Relaxed structures: W3Cr2

Films of W3Cr2 with (110) faces were cut to different thicknesses. Each has the bulk's composition, and bare surfaces. The in-plane lattice was held at the bulk's, and all atoms relaxed.

The (110) surface of W3Cr2 (P4/mmm), 4.3 Å film, relaxed in r2SCAN:
20
Lattice="15.2369 0 0 0 4.3084 0 0 0 15.1432" pbc="T T F"
W 7.618 0 6.522
Cr 4.535 0 6.647
Cr 10.702 0 6.647
W 0 2.154 6.599
W 3.013 2.154 6.591
W 6.012 2.154 6.55
W 9.225 2.154 6.55
W 12.224 2.154 6.591
Cr 1.513 0 6.659
Cr 13.724 0 6.659
W 0 0 8.544
Cr 1.513 2.154 8.484
Cr 4.535 2.154 8.497
Cr 10.702 2.154 8.497
Cr 13.724 2.154 8.484
W 3.013 0 8.552
W 6.012 0 8.593
W 9.225 0 8.593
W 12.224 0 8.552
W 7.618 2.154 8.621

The (110) surface of W3Cr2 (P4/mmm), 4.3 Å film, relaxed in PBEsol:
20
Lattice="15.1647 0 0 0 4.2863 0 0 0 15.1432" pbc="T T F"
W 7.582 0 6.53
W 5.983 2.143 6.549
W 9.182 2.143 6.549
W 0 2.143 6.598
W 2.998 2.143 6.591
W 12.167 2.143 6.591
Cr 1.506 0 6.664
Cr 4.513 0 6.654
Cr 10.652 0 6.654
Cr 13.659 0 6.664
W 0 0 8.545
Cr 1.506 2.143 8.479
Cr 4.513 2.143 8.489
Cr 10.652 2.143 8.489
Cr 13.659 2.143 8.479
W 2.998 0 8.552
W 5.983 0 8.595
W 9.182 0 8.595
W 12.167 0 8.552
W 7.582 2.143 8.613

The (110) surface of W3Cr2 (P4/mmm), 6.4 Å film, relaxed in r2SCAN:
30
Lattice="15.2369 0 0 0 4.3084 0 0 0 17.2863" pbc="T T F"
W 7.618 0 6.448
W 5.989 2.154 6.506
W 9.248 2.154 6.506
Cr 1.507 0 6.635
Cr 4.523 0 6.622
Cr 10.714 0 6.622
Cr 13.73 0 6.635
W 0 2.154 6.573
W 3.01 2.154 6.562
W 12.226 2.154 6.562
W 0 0 8.643
W 3.008 0 8.643
W 6.017 0 8.643
W 9.22 0 8.643
W 12.229 0 8.643
Cr 1.505 2.154 8.643
Cr 4.51 2.154 8.643
W 7.618 2.154 8.643
Cr 10.727 2.154 8.643
Cr 13.732 2.154 8.643
Cr 1.507 0 10.652
Cr 4.523 0 10.664
Cr 10.714 0 10.664
Cr 13.73 0 10.652
W 0 2.154 10.714
W 3.01 2.154 10.724
W 12.226 2.154 10.724
W 7.618 0 10.838
W 5.989 2.154 10.78
W 9.248 2.154 10.78

The (110) surface of W3Cr2 (P4/mmm), 6.4 Å film, relaxed in PBEsol:
30
Lattice="15.1647 0 0 0 4.2863 0 0 0 17.2863" pbc="T T F"
W 7.582 0 6.463
W 5.955 2.143 6.519
W 9.21 2.143 6.519
Cr 1.498 0 6.648
Cr 4.492 0 6.633
Cr 10.672 0 6.633
Cr 13.667 0 6.648
W 0 2.143 6.579
W 2.987 2.143 6.571
W 12.177 2.143 6.571
W 0 0 8.643
W 2.995 0 8.643
W 5.989 0 8.643
W 9.175 0 8.643
W 12.17 0 8.643
Cr 1.498 2.143 8.643
Cr 4.487 2.143 8.643
W 7.582 2.143 8.643
Cr 10.677 2.143 8.643
Cr 13.666 2.143 8.643
Cr 1.498 0 10.638
Cr 13.667 0 10.638
Cr 4.492 0 10.653
Cr 10.672 0 10.653
W 0 2.143 10.708
W 2.987 2.143 10.715
W 12.177 2.143 10.715
W 7.582 0 10.823
W 5.955 2.143 10.768
W 9.21 2.143 10.768
